Relaxed structures: Mg3In2Ga

The outermost plane of Ga on both faces of a (010) film of Mg3In2Ga was replaced by Al, Ge or Pb. The film has 24 atoms in its cell. They relaxed, at the in-plane lattice that an earlier step gave it.

A (010) film of Mg3In2Ga, about 14 Å thick ({110} on the underlying tetragonal axes), relaxed in PBEsol:
24
Lattice="8.352 0 0 0 4.4897 0 0 0 24.4097" pbc="T T F"
Mg 2.306 0 6.424
Mg 6.046 0 6.424
In 0 2.245 6.381
Ga 4.176 2.245 6.669
In 0 0 8.643
In 4.176 0 8.85
Mg 2.133 2.245 8.789
Mg 6.219 2.245 8.789
Mg 2.195 0 11.101
Mg 6.157 0 11.101
In 0 2.245 11.068
Ga 4.176 2.245 11.134
In 0 0 13.342
Ga 4.176 0 13.276
Mg 2.195 2.245 13.308
Mg 6.157 2.245 13.308
Mg 2.133 0 15.621
Mg 6.219 0 15.621
In 4.176 2.245 15.56
In 0 2.245 15.767
Ga 4.176 0 17.741
In 0 0 18.028
Mg 2.306 2.245 17.985
Mg 6.046 2.245 17.985

A (010) film of Mg3In2Ga, about 14 Å thick ({110} on the underlying tetragonal axes), with Al for the outermost Ga, relaxed in PBEsol:
24
Lattice="8.352 0 0 0 4.4897 0 0 0 24.6496" pbc="T T F"
Mg 2.163 0 6.505
Mg 6.19 0 6.505
In 0 2.245 6.564
Al 4.176 2.245 6.731
In 4.176 0 8.796
In 0 0 8.888
Mg 2.132 2.245 8.926
Mg 6.22 2.245 8.926
Mg 2.267 0 11.209
Mg 6.085 0 11.209
In 0 2.245 11.236
Ga 4.176 2.245 11.214
In 0 0 13.414
Ga 4.176 0 13.436
Mg 2.267 2.245 13.441
Mg 6.085 2.245 13.441
Mg 2.132 0 15.724
Mg 6.22 0 15.724
In 0 2.245 15.762
In 4.176 2.245 15.853
Al 4.176 0 17.918
In 0 0 18.085
Mg 2.163 2.245 18.145
Mg 6.19 2.245 18.145

A (010) film of Mg3In2Ga, about 14 Å thick ({110} on the underlying tetragonal axes), with Ge for the outermost Ga, relaxed in PBEsol:
24
Lattice="8.352 0 0 0 4.4897 0 0 0 24.6496" pbc="T T F"
In 0 2.245 6.519
Mg 2.375 0 6.627
Mg 5.977 0 6.627
Ge 4.176 2.245 6.942
In 0 0 8.71
Mg 2.143 2.245 8.935
Mg 6.209 2.245 8.935
In 4.176 0 9.123
In 0 2.245 11.105
Mg 2.109 0 11.233
Mg 6.243 0 11.233
Ga 4.176 2.245 11.365
Ga 4.176 0 13.285
Mg 2.109 2.245 13.416
Mg 6.243 2.245 13.416
In 0 0 13.544
In 4.176 2.245 15.526
Mg 2.143 0 15.714
Mg 6.209 0 15.714
In 0 2.245 15.94
Ge 4.176 0 17.708
Mg 2.375 2.245 18.022
Mg 5.977 2.245 18.022
In 0 0 18.131

A (010) film of Mg3In2Ga, about 14 Å thick ({110} on the underlying tetragonal axes), with Pb for the outermost Ga, relaxed in PBEsol:
24
Lattice="8.352 0 0 0 4.4897 0 0 0 24.6496" pbc="T T F"
Pb 4.176 2.245 6.505
Mg 1.995 0 6.612
Mg 6.357 0 6.612
In 0 2.245 6.642
In 4.176 0 8.851
In 0 0 8.983
Mg 2.148 2.245 8.977
Mg 6.204 2.245 8.977
Mg 2.245 0 11.221
Mg 6.107 0 11.221
In 0 2.245 11.232
Ga 4.176 2.245 11.257
In 0 0 13.418
Ga 4.176 0 13.392
Mg 2.245 2.245 13.428
Mg 6.107 2.245 13.428
Mg 2.148 0 15.673
Mg 6.204 0 15.673
In 0 2.245 15.667
In 4.176 2.245 15.798
In 0 0 18.008
Mg 1.995 2.245 18.038
Mg 6.357 2.245 18.038
Pb 4.176 0 18.145
